Relaxed structures: NiB

One point defect at a time was put into NiB: B vacancy; He interstitial. The perfect cell has 24 atoms. Its lattice was held, and the atoms relaxed.

A neutral B vacancy in NiB (Cmcm), 24-atom cell, relaxed in r2SCAN (VASP):
{"group": "Imm2", "cell": {"a": 5.927, "b": 8.749, "c": 7.309}, "sites": [["B", "2a", 0, 0, 0.8055], ["B", "4c", 0.2473, 0.5, 0.441], ["B", "4d", 0, 0.1746, 0.3089], ["B", "4d", 0, 0.3355, 0.8052], ["B", "8e", 0.249, 0.167, 0.4448], ["Ni", "2a", 0, 0, 0.5222], ["Ni", "2b", 0, 0.5, 0.0145], ["Ni", "4c", 0.2443, 0, 0.2278], ["Ni", "4d", 0, 0.1684, 0.0228], ["Ni", "4d", 0, 0.3443, 0.5184], ["Ni", "8e", 0.2443, 0.1673, 0.7309]]}

A neutral B vacancy in NiB (Cmcm), 24-atom cell, relaxed in LDA (CP2K):
{"group": "Imm2", "cell": {"a": 5.869, "b": 8.612, "c": 7.224}, "sites": [["B", "2b", 0, 0.5, 0.9442], ["B", "4c", 0.2463, 0, 0.309], ["B", "4d", 0, 0.1649, 0.9452], ["B", "4d", 0, 0.3256, 0.4413], ["B", "8e", 0.249, 0.333, 0.3052], ["Ni", "2a", 0, 0, 0.7344], ["Ni", "2b", 0, 0.5, 0.2275], ["Ni", "4c", 0.2444, 0.5, 0.5228], ["Ni", "4d", 0, 0.1565, 0.2305], ["Ni", "4d", 0, 0.3315, 0.727], ["Ni", "8e", 0.2463, 0.3338, 0.0195]]}

A neutral He interstitial in NiB (Cmcm), 24-atom cell, relaxed in r2SCAN (VASP):
{"group": "Imm2", "cell": {"a": 5.927, "b": 8.749, "c": 7.309}, "sites": [["B", "2a", 0, 0, 0.305], ["B", "2b", 0, 0.5, 0.8208], ["B", "4c", 0.2478, 0, 0.4385], ["B", "4d", 0, 0.1692, 0.802], ["B", "4d", 0, 0.3128, 0.3127], ["B", "8e", 0.2472, 0.3357, 0.4398], ["He", "2b", 0, 0.5, 0.163], ["Ni", "2a", 0, 0, 0.024], ["Ni", "2b", 0, 0.5, 0.5133], ["Ni", "4c", 0.2134, 0, 0.7304], ["Ni", "4d", 0, 0.165, 0.5202], ["Ni", "4d", 0, 0.3129, 0.0163], ["Ni", "8e", 0.2461, 0.3357, 0.7263]]}

A neutral He interstitial in NiB (Cmcm), 24-atom cell, relaxed in PBEsol (VASP):
{"group": "Imm2", "cell": {"a": 5.939, "b": 8.672, "c": 7.309}, "sites": [["B", "2a", 0, 0, 0.3055], ["B", "2b", 0, 0.5, 0.8206], ["B", "4c", 0.2485, 0, 0.4399], ["B", "4d", 0, 0.1696, 0.8017], ["B", "4d", 0, 0.3133, 0.3113], ["B", "8e", 0.2471, 0.3358, 0.4398], ["He", "2b", 0, 0.5, 0.1645], ["Ni", "2a", 0, 0, 0.0239], ["Ni", "2b", 0, 0.5, 0.5131], ["Ni", "4c", 0.2146, 0, 0.73], ["Ni", "4d", 0, 0.1656, 0.5202], ["Ni", "4d", 0, 0.3133, 0.0165], ["Ni", "8e", 0.2461, 0.3361, 0.7261]]}
